Li3MgLa2Pd4 (C222)

This crystal was derived from Mg2LaPd2 (I4/mmm) by replacing 75% of the Mg by Li in an ordered pattern.

The geometry is from r2SCAN (500 eV cutoff) under symmetry constraints. Values from PBEsol and the machine-learned potential PET-MAD-S 1.6 follow a separate relaxation.

Computing times, on virtual CPUs of a shared AMD EPYC server
Method | k-points | One run
r2SCAN | 6×5×6 | 71 s on 1 CPU
PBEsol | 6×5×6 | 58 s on 1 CPU
r2SCAN+SOC | 6×5×6 | 2.6 min on 2 CPUs
PET-MAD-S 1.6 | n/a | under 1 s on 1 CPU
One run is the wall time to compute the 10-atom cell from scratch, at fixed geometry with those k-points, plus any analysis of its bands, orbitals and charges, which differs between methods.

The density of states is a broadened average over interpolated bands, and can be 20% or more from the value at the Fermi level itself.

The crystal is orthorhombic (C222). Its primitive cell in extended XYZ format, in Å:
10
Lattice="3.9669 3.9669 0 3.9669 -3.9669 0 -1.9835 -1.9835 -6.3797" pbc="T T T"
Li 1.983 -3.967 -3.19
Li 1.983 0 -3.19
Li 3.967 -1.983 -3.19
Mg 0 -1.983 -3.19
Pd 1.974 -1.998 -1.364
Pd 5.96 -1.968 -1.364
Pd 3.952 -3.976 -5.016
Pd 3.982 0.01 -5.016
La 0.012 -0.012 0
La 3.955 0.012 0

At 0 K, r2SCAN finds no imaginary vibration at the zone centre.

Property | r2SCAN | PBEsol | PET-MAD-S 1.6
Formation energy (eV/atom) | −0.595 | −0.540 | −0.599
Volume per atom (Å³) | 20.08 | 19.45 | 19.93
Bulk modulus (GPa) | n/a | 59 | 59
Density of states within 0.4 eV of E_F (states/eV per atom) | 0.40 | 0.42 | n/a
Shear modulus (GPa) | n/a | 20 | 18
Debye temperature from elasticity (K) | n/a | 217 | 212

It has no band gap in r2SCAN.